Crystal record: FeCoTi4O8 (F-43m)

This crystal was built from MnTi2O4 (Fd-3m) by replacing 50% of the Mn by Fe in an ordered pattern, then replacing Mn by Co.

The geometry is from PBEsol (Quantum ESPRESSO, 45 Ry cutoff) under symmetry constraints. Single-point runs followed with PBE (VASP). Values from the machine-learned potential PET-OMat-S follow a separate relaxation.

Computing times, on virtual CPUs of a shared server
Method | k-points | One run
PBEsol (Quantum ESPRESSO) | 7×7×7 | 3 min on 8 CPUs
PBE (VASP) | 7×7×7 | not given
PET-OMat-S | n/a | under 1 s on 1 CPU
One run is the wall time to compute the 14-atom cell from scratch, at fixed geometry with those k-points, plus any analysis of its bands, orbitals and charges, which differs between methods.

The density of states is a broadened average over interpolated bands, and can be 20% or more from the value at the Fermi level itself. PBEsol often misses the gap of magnetic compounds like this one. The spins were started parallel, and another order may lie lower.

data_FeCoTi4O8
_symmetry_space_group_name_H-M 'F-43m'
_symmetry_Int_Tables_number 216
_cell_length_a 8.354
_cell_length_b 8.354
_cell_length_c 8.354
_cell_angle_alpha 90
_cell_angle_beta 90
_cell_angle_gamma 90
loop_
_atom_site_label
_atom_site_fract_x
_atom_site_fract_y
_atom_site_fract_z
O1 0.1317 0.1317 0.6317
O2 0.1152 0.1152 0.1152
Ti1 0.1284 0.1284 0.8716
Fe1 0.25 0.25 0.25
Co1 0 0 0.5

Property | Method and value
Formation energy (eV/atom) | PBEsol gives −2.364
Spin moment per atom (μB) | PBEsol gives 0.24, PBE gives 0.27
Volume per atom (Å³) | PBEsol gives 10.41, PET-OMat-S gives 11.22
Bulk modulus (GPa) | PET-OMat-S gives 143
Density of states within 0.4 eV of E_F (states/eV per atom) | PBEsol gives 0.92, PBE gives 0.70

It has no band gap in PBEsol. In VASP, PBEsol gives a density of states within 0.4 eV of E_F of 0.72 states/eV per atom.

At 0 K, PET-OMat-S finds no imaginary vibration at the zone centre.